In4Si3GeO14 (P1)

This crystal was derived from Y2Si2O7 (P21/c) by replacing Y by In, then replacing 25% of the Si by Ge in an ordered pattern. The last HSE06 run on this cell left a force of 0.17 eV/Å, so it isn't at rest in the electronic state that this run found.

How was it computed?
HSE06: hybrid DFT (our DFT code), gave the structure
MACE-MPA-0+D3(BJ): machine-learned potential, relaxed for itself

Computing times, on virtual CPUs of a shared AMD EPYC server
Method | k-points | One run
HSE06 (our DFT code) | 3×2×3 | 2.4 min on 1 CPU
r2SCAN (our DFT code) | 4×2×4 | 74 s on 1 CPU
r2SCAN+D3(BJ) (our DFT code) | 4×2×4 | 42 s on 1 CPU
DD-r2SCANH (VASP) | 3×1×2 | not given
MACE-MPA-0+D3(BJ) | n/a | under 1 s on 1 CPU
One run is the wall time to compute the 22-atom cell from scratch, at fixed geometry with those k-points, plus any analysis of its bands, orbitals and charges, which differs between methods. One run of DD-r2SCANH (VASP) leaves out the run for its permittivity. Semilocal runs correct the energies, forces and stresses of HSE06 (our DFT code) for a coarse k-mesh, and a single run's time leaves them out.

The HSE06 k-mesh is coarse, which can put its gap about 0.05 eV off.

Where are the atoms?
The crystal is triclinic (P1). Its primitive cell in POSCAR format:
In4Si3GeO14
1.0
4.7679 0.0019 -0.0332
0.0042 10.3806 0.0004
-0.6313 0 5.397
O Ge Si In
14 1 3 4
Direct
0.9968 0.4997 0.4994
0.991 0.9957 0.0031
0.1194 0.7056 0.7666
0.887 0.2942 0.2276
0.865 0.2151 0.7235
0.1169 0.7901 0.2696
0.301 0.0419 0.6086
0.7103 0.9525 0.3786
0.7059 0.5466 0.8734
0.2989 0.4567 0.1328
0.3976 0.1903 0.0471
0.6158 0.8129 0.9649
0.6203 0.6846 0.461
0.3739 0.3133 0.5426
0.1393 0.1154 0.8443
0.8586 0.8839 0.1558
0.8614 0.6124 0.6511
0.1393 0.3879 0.3503
0.391 0.6534 0.0941
0.6068 0.3518 0.9078
0.6065 0.1518 0.4044
0.3974 0.8442 0.5931

What does the calculation predict?
Method | Band gap (eV) | Formation energy (eV/atom) | Volume per atom (Å³) | Bulk modulus (GPa)
HSE06 | 4.41 | −2.180 | 12.13 | n/a
MACE-MPA-0+D3(BJ) | n/a | −2.312 | 12.36 | 131

In HSE06 the gap is indirect. OptB88-vdW in the program VASP disagrees on the band gap, giving 2.71 eV. The hybrid DD-r2SCANH in the program VASP disagrees on the band gap, giving 6.07 eV.

What is known of its stability?
At 0 K, HSE06 finds no imaginary vibration at the zone centre.